Relaxed structures: Zr2Ti2Ag

In Zr2Ti2Ag, every Ag atom was replaced by Zn, Au or Hg. Each began in the structure of Zr2Ti2Ag, and the atoms and the lattice relaxed within its symmetry.

Zr2Ti2Ag (Cmmm), relaxed in r2SCAN (our DFT code):
{"group": "Cmmm", "cell": {"a": 4.335, "b": 21.143, "c": 4.272}, "sites": [["Ag", "2a", 0, 0, 0], ["Ag", "2c", 0, 0.5, 0.5], ["Ti", "4i", 0, 0.1959, 0], ["Ti", "4i", 0, 0.4013, 0], ["Zr", "4j", 0, 0.0968, 0.5], ["Zr", "4j", 0, 0.3006, 0.5]]}

Zr2Ti2Ag (Cmmm), relaxed in PBEsol (our DFT code):
{"group": "Cmmm", "cell": {"a": 4.274, "b": 20.939, "c": 4.21}, "sites": [["Ag", "2a", 0, 0, 0], ["Ag", "2c", 0, 0.5, 0.5], ["Ti", "4i", 0, 0.1971, 0], ["Ti", "4i", 0, 0.401, 0], ["Zr", "4j", 0, 0.0972, 0.5], ["Zr", "4j", 0, 0.3004, 0.5]]}

Zr2Ti2Ag (Cmmm), relaxed in SOGGA (VASP):
{"group": "Cmmm", "cell": {"a": 4.263, "b": 20.889, "c": 4.2}, "sites": [["Ag", "2a", 0, 0, 0], ["Ag", "2c", 0, 0.5, 0.5], ["Ti", "4i", 0, 0.1971, 0], ["Ti", "4i", 0, 0.4014, 0], ["Zr", "4j", 0, 0.0969, 0.5], ["Zr", "4j", 0, 0.3005, 0.5]]}

Zr2Ti2Ag (Cmmm), relaxed in HSE06 (our DFT code):
{"group": "Cmmm", "cell": {"a": 4.359, "b": 21.152, "c": 4.281}, "sites": [["Ag", "2a", 0, 0, 0], ["Ag", "2c", 0, 0.5, 0.5], ["Ti", "4i", 0, 0.1923, 0], ["Ti", "4i", 0, 0.4001, 0], ["Zr", "4j", 0, 0.097, 0.5], ["Zr", "4j", 0, 0.3009, 0.5]]}

Zr2Ti2Zn (Cmmm), relaxed in PBEsol (our DFT code):
{"group": "Cmmm", "cell": {"a": 4.239, "b": 20.674, "c": 4.182}, "sites": [["Ti", "4i", 0, 0.196, 0], ["Ti", "4i", 0, 0.4072, 0], ["Zn", "2a", 0, 0, 0], ["Zn", "2c", 0, 0.5, 0.5], ["Zr", "4j", 0, 0.0924, 0.5], ["Zr", "4j", 0, 0.3017, 0.5]]}

Zr2Ti2Zn (Cmmm), relaxed in SOGGA (VASP):
{"group": "Cmmm", "cell": {"a": 4.231, "b": 20.619, "c": 4.176}, "sites": [["Ti", "4i", 0, 0.196, 0], ["Ti", "4i", 0, 0.4075, 0], ["Zn", "2a", 0, 0, 0], ["Zn", "2c", 0, 0.5, 0.5], ["Zr", "4j", 0, 0.0923, 0.5], ["Zr", "4j", 0, 0.3018, 0.5]]}

Zr2Ti2Zn (Cmmm), relaxed in HSE06 (our DFT code):
{"group": "Cmmm", "cell": {"a": 4.385, "b": 20.333, "c": 4.309}, "sites": [["Ti", "4i", 0, 0.1908, 0], ["Ti", "4i", 0, 0.4074, 0], ["Zn", "2a", 0, 0, 0], ["Zn", "2c", 0, 0.5, 0.5], ["Zr", "4j", 0, 0.0914, 0.5], ["Zr", "4j", 0, 0.3019, 0.5]]}

Zr2Ti2Au (Cmmm), relaxed in PBEsol (our DFT code):
{"group": "Cmmm", "cell": {"a": 4.314, "b": 20.51, "c": 4.256}, "sites": [["Au", "2a", 0, 0, 0], ["Au", "2c", 0, 0.5, 0.5], ["Ti", "4i", 0, 0.1972, 0], ["Ti", "4i", 0, 0.4038, 0], ["Zr", "4j", 0, 0.0953, 0.5], ["Zr", "4j", 0, 0.3009, 0.5]]}

Zr2Ti2Au (Cmmm), relaxed in SOGGA (VASP):
{"group": "Cmmm", "cell": {"a": 4.3, "b": 20.478, "c": 4.243}, "sites": [["Au", "2a", 0, 0, 0], ["Au", "2c", 0, 0.5, 0.5], ["Ti", "4i", 0, 0.1972, 0], ["Ti", "4i", 0, 0.4042, 0], ["Zr", "4j", 0, 0.0951, 0.5], ["Zr", "4j", 0, 0.301, 0.5]]}

Zr2Ti2Au (Cmmm), relaxed in HSE06 (our DFT code):
{"group": "Cmmm", "cell": {"a": 4.383, "b": 20.712, "c": 4.32}, "sites": [["Au", "2a", 0, 0, 0], ["Au", "2c", 0, 0.5, 0.5], ["Ti", "4i", 0, 0.1917, 0], ["Ti", "4i", 0, 0.404, 0], ["Zr", "4j", 0, 0.0943, 0.5], ["Zr", "4j", 0, 0.3017, 0.5]]}

Zr2Ti2Hg (Cmmm), relaxed in PBEsol (our DFT code):
{"group": "Cmmm", "cell": {"a": 4.282, "b": 21.562, "c": 4.211}, "sites": [["Hg", "2a", 0, 0, 0], ["Hg", "2c", 0, 0.5, 0.5], ["Ti", "4i", 0, 0.1989, 0], ["Ti", "4i", 0, 0.3975, 0], ["Zr", "4j", 0, 0.1004, 0.5], ["Zr", "4j", 0, 0.2986, 0.5]]}

Zr2Ti2Hg (Cmmm), relaxed in SOGGA (VASP):
{"group": "Cmmm", "cell": {"a": 4.273, "b": 21.499, "c": 4.207}, "sites": [["Hg", "2a", 0, 0, 0], ["Hg", "2c", 0, 0.5, 0.5], ["Ti", "4i", 0, 0.1989, 0], ["Ti", "4i", 0, 0.398, 0], ["Zr", "4j", 0, 0.1002, 0.5], ["Zr", "4j", 0, 0.2988, 0.5]]}

Zr2Ti2Hg (Cmmm), relaxed in HSE06 (our DFT code):
{"group": "Cmmm", "cell": {"a": 4.352, "b": 21.68, "c": 4.287}, "sites": [["Hg", "2a", 0, 0, 0], ["Hg", "2c", 0, 0.5, 0.5], ["Ti", "4i", 0, 0.1957, 0], ["Ti", "4i", 0, 0.3979, 0], ["Zr", "4j", 0, 0.0993, 0.5], ["Zr", "4j", 0, 0.2987, 0.5]]}

Zr2Ti2Zn (Cmmm), held on the lattice of Zr2Ti2Ag, relaxed in r2SCAN (our DFT code):
{"group": "Cmmm", "cell": {"a": 4.334, "b": 21.147, "c": 4.272}, "sites": [["Ti", "4i", 0, 0.1937, 0], ["Ti", "4i", 0, 0.408, 0], ["Zn", "2a", 0, 0, 0], ["Zn", "2c", 0, 0.5, 0.5], ["Zr", "4j", 0, 0.0914, 0.5], ["Zr", "4j", 0, 0.302, 0.5]]}

Zr2Ti2Zn (Cmmm), held on the lattice of Zr2Ti2Ag, relaxed in PBEsol (our DFT code):
{"group": "Cmmm", "cell": {"a": 4.274, "b": 20.938, "c": 4.21}, "sites": [["Ti", "4i", 0, 0.1956, 0], ["Ti", "4i", 0, 0.4068, 0], ["Zn", "2a", 0, 0, 0], ["Zn", "2c", 0, 0.5, 0.5], ["Zr", "4j", 0, 0.0923, 0.5], ["Zr", "4j", 0, 0.3016, 0.5]]}

Zr2Ti2Zn (Cmmm), held on the lattice of Zr2Ti2Ag, relaxed in SOGGA (VASP):
{"group": "Cmmm", "cell": {"a": 4.263, "b": 20.892, "c": 4.2}, "sites": [["Ti", "4i", 0, 0.1956, 0], ["Ti", "4i", 0, 0.4071, 0], ["Zn", "2a", 0, 0, 0], ["Zn", "2c", 0, 0.5, 0.5], ["Zr", "4j", 0, 0.0923, 0.5], ["Zr", "4j", 0, 0.3017, 0.5]]}

Zr2Ti2Zn (Cmmm), held on the lattice of Zr2Ti2Ag, relaxed in HSE06 (our DFT code):
{"group": "Cmmm", "cell": {"a": 4.359, "b": 21.147, "c": 4.283}, "sites": [["Ti", "4i", 0, 0.19, 0], ["Ti", "4i", 0, 0.4057, 0], ["Zn", "2a", 0, 0, 0], ["Zn", "2c", 0, 0.5, 0.5], ["Zr", "4j", 0, 0.0917, 0.5], ["Zr", "4j", 0, 0.3017, 0.5]]}
